Relaxed structures: PdAs2

In PdAs2, one As atom in 16 was replaced by Sn or Sb. All runs used one cell of 24 atoms, in which the atoms and the lattice relaxed.

PdAs2 (Pa-3), relaxed in r2SCAN+rVV10 (VASP):
{"group": "Pa-3", "cell": {"a": 6.01}, "sites": [["As", "8c", 0.1162, 0.6162, 0.8838], ["Pd", "4a", 0, 0, 0]]}

Sn substituting for As in PdAs2 (Pa-3), 1 in 16, relaxed in PBE (VASP):
{"group": "R3", "cell": {"a": 8.685, "c": 20.965}, "sites": [["As", "3a", 0, 0, 0.3163], ["As", "3a", 0, 0, 0.6891], ["As", "3a", 0, 0, 0.806], ["As", "9b", 0.0113, 0.2554, 0.0639], ["As", "9b", 0.0121, 0.2568, 0.5635], ["As", "9b", 0.0891, 0.6787, 0.1036], ["As", "9b", 0.0895, 0.6779, 0.6023], ["Pd", "3a", 0, 0, 0.5005], ["Pd", "3a", 0, 0, 0.9998], ["Pd", "9b", 0.0107, 0.5043, 0.4986], ["Pd", "9b", 0.1668, 0.8326, 0.3339], ["Sn", "3a", 0, 0, 0.191]]}

Sb substituting for As in PdAs2 (Pa-3), 1 in 16, relaxed in PBE (VASP):
{"group": "R3", "cell": {"a": 8.667, "c": 21.025}, "sites": [["As", "3a", 0, 0, 0.3157], ["As", "3a", 0, 0, 0.6897], ["As", "3a", 0, 0, 0.8065], ["As", "9b", 0.0112, 0.2566, 0.0634], ["As", "9b", 0.0129, 0.2563, 0.5637], ["As", "9b", 0.0889, 0.6781, 0.1031], ["As", "9b", 0.0895, 0.6778, 0.6028], ["Pd", "3a", 0, 0, 0.0001], ["Pd", "3a", 0, 0, 0.5], ["Pd", "9b", 0.0086, 0.5037, 0.499], ["Pd", "9b", 0.1667, 0.8324, 0.3335], ["Sb", "3a", 0, 0, 0.1915]]}

Sb substituting for As in PdAs2 (Pa-3), 1 in 16, relaxed in r2SCAN+rVV10 (VASP):
{"group": "R3", "cell": {"a": 8.571, "c": 20.826}, "sites": [["As", "3a", 0, 0, 0.3149], ["As", "3a", 0, 0, 0.6904], ["As", "3a", 0, 0, 0.8064], ["As", "9b", 0.0119, 0.2571, 0.0636], ["As", "9b", 0.0136, 0.2567, 0.5638], ["As", "9b", 0.0891, 0.6788, 0.1029], ["As", "9b", 0.0899, 0.6786, 0.6026], ["Pd", "3a", 0, 0, 0], ["Pd", "3a", 0, 0, 0.5], ["Pd", "9b", 0.0084, 0.5036, 0.499], ["Pd", "9b", 0.1667, 0.8324, 0.3336], ["Sb", "3a", 0, 0, 0.1915]]}
